Computed properties of HgSbSe2 (P3m1)

This crystal was modelled from AuSbSe2 (P3m1; itself made from ZnTe by substitution) by replacing Au by Hg.

PBE: plane-wave DFT (Quantum ESPRESSO), gave the structure

Computing times, on virtual CPUs of a shared server
Method | k-points | One run
PBE (Quantum ESPRESSO) | 9×9×6 | 88 s on 4 CPUs
revTPSS (VASP) | 9×9×6 | not given
One run is the wall time to compute the 4-atom cell from scratch, at fixed geometry with those k-points, plus any analysis of its bands, orbitals and charges, which differs between methods.

A machine-learned potential finds that this structure, once disturbed, distorts and gains at least 67 meV per atom. The density of states is a broadened average over interpolated bands, and can be 20% or more from the value at the Fermi level itself. The Fermi velocity is from interpolated bands, which at times puts it 10 to 20% too low.

data_HgSbSe2
_symmetry_space_group_name_H-M 'P3m1'
_symmetry_Int_Tables_number 156
_cell_length_a 4.845
_cell_length_b 4.845
_cell_length_c 6.92
_cell_angle_alpha 90
_cell_angle_beta 90
_cell_angle_gamma 120
loop_
_atom_site_label
_atom_site_fract_x
_atom_site_fract_y
_atom_site_fract_z
Se1 0.3333 0.6667 0.3693
Se2 0.6667 0.3333 0.9073
Sb1 0.3333 0.6667 0.994
Hg1 0.6667 0.3333 0.4794

Property | PBE
Formation energy (eV/atom) | −0.014
Volume per atom (Å³) | 35.18
Density of states at E_F (states/eV per atom) | 0.63
Mean Fermi velocity (10⁵ m/s) | 2.6

It has no band gap in PBE, and the states at the Fermi level are mainly Se p and Hg s. Local-orbital AM05 in the program SIESTA disagrees on the mean Fermi velocity, giving 4.1 × 10⁵ m/s. The machine-learned potential PET-OMAD-S has no result, as it relaxes the crystal to another structure.